NbIr8 (I4/mmm)

NbIr8 was derived from NbRh8 (I4/mmm) by replacing Rh by Ru, then replacing Ru by Ir.

Method
The geometry is from PBEsol (Quantum ESPRESSO, 45 Ry cutoff) under symmetry constraints. Values from the machine-learned potential SevenNet-0 follow a separate relaxation.

Computing times, on virtual CPUs of a shared AMD EPYC server
Method | k-points | One run
PBEsol (Quantum ESPRESSO) | 9×9×9 | 3.9 min on 8 CPUs
r2SCAN (Quantum ESPRESSO) | 9×9×9 | 10 min on 16 CPUs
SevenNet-0 | n/a | under 1 s on 1 CPU
PBEsol+DMFT (w2dynamics) | 10×10×10 | not given
One run is the wall time to compute the 9-atom cell from scratch, at fixed geometry with those k-points, plus any analysis of its bands, orbitals and charges, which differs between methods. DMFT's k-points and times are for primitive cells, which can have fewer atoms, and one run covers its bands and all the iterations of its loop.

The density of states is a broadened average over interpolated bands, and can be 20% or more from the value at the Fermi level itself.

Structure
The crystal is tetragonal, I4/mmm (No. 139), with a = 8.181 Å, c = 3.854 Å. Its sites are Nb 2a (0, 0, 0); Ir 8h (0.335, 0.335, 0), 8i (0, 0.333, 0).

Properties
Formation energy (eV/atom): PBEsol gives −0.226, SevenNet-0 gives −0.225
Volume per atom (Å³): PBEsol gives 14.33, SevenNet-0 gives 14.87
Bulk modulus (GPa): SevenNet-0 gives 323
Density of states at E_F (states/eV per atom): PBEsol gives 0.88

It has no band gap in PBEsol, and the states at the Fermi level are mainly Ir d. The tight-binding model GFN1-xTB disagrees on the bulk modulus, giving 202 GPa. Dynamical mean-field theory (PBEsol+DMFT in w2dynamics; U = 3 eV and J = 0.48 eV on Nb d) describes the paramagnet at 600 K. Such results depend on U and J. The paramagnet is a Fermi liquid. It has a mass enhancement of 1.0 and no large unscreened d moment.

Stability
At 0 K, SevenNet-0 finds no imaginary vibration in a supercell of 72 atoms.